Relaxed structures: CsLaS2

In CsLaS2, one La atom in 7 was replaced by Ca, Cd or Hf. All runs used one cell of 28 atoms, in which the atoms and the lattice relaxed.

Cd substituting for La in CsLaS2 (R-3m), 1 in 7, spin-polarized, relaxed in PBEsol:
{"group": "R-3", "cell": {"a": 11.233, "c": 23.754}, "sites": [["Cd", "3a", 0, 0, 0], ["Cs", "3b", 0, 0, 0.5], ["Cs", "18f", 0.0445, 0.8082, 0.1659], ["La", "18f", 0.0506, 0.8094, 0.6667], ["S", "6c", 0, 0, 0.2704], ["S", "18f", 0.0446, 0.8158, 0.9376], ["S", "18f", 0.0501, 0.8108, 0.3965]]}

Hf substituting for La in CsLaS2 (R-3m), 1 in 7, spin-polarized, relaxed in PBEsol:
{"group": "R-3", "cell": {"a": 11.103, "c": 23.779}, "sites": [["Cs", "3b", 0, 0, 0.5], ["Cs", "18f", 0.0414, 0.8042, 0.1672], ["Hf", "3a", 0, 0, 0], ["La", "18f", 0.0515, 0.8096, 0.6665], ["S", "6c", 0, 0, 0.2698], ["S", "18f", 0.0408, 0.8288, 0.9395], ["S", "18f", 0.0511, 0.8109, 0.3973]]}
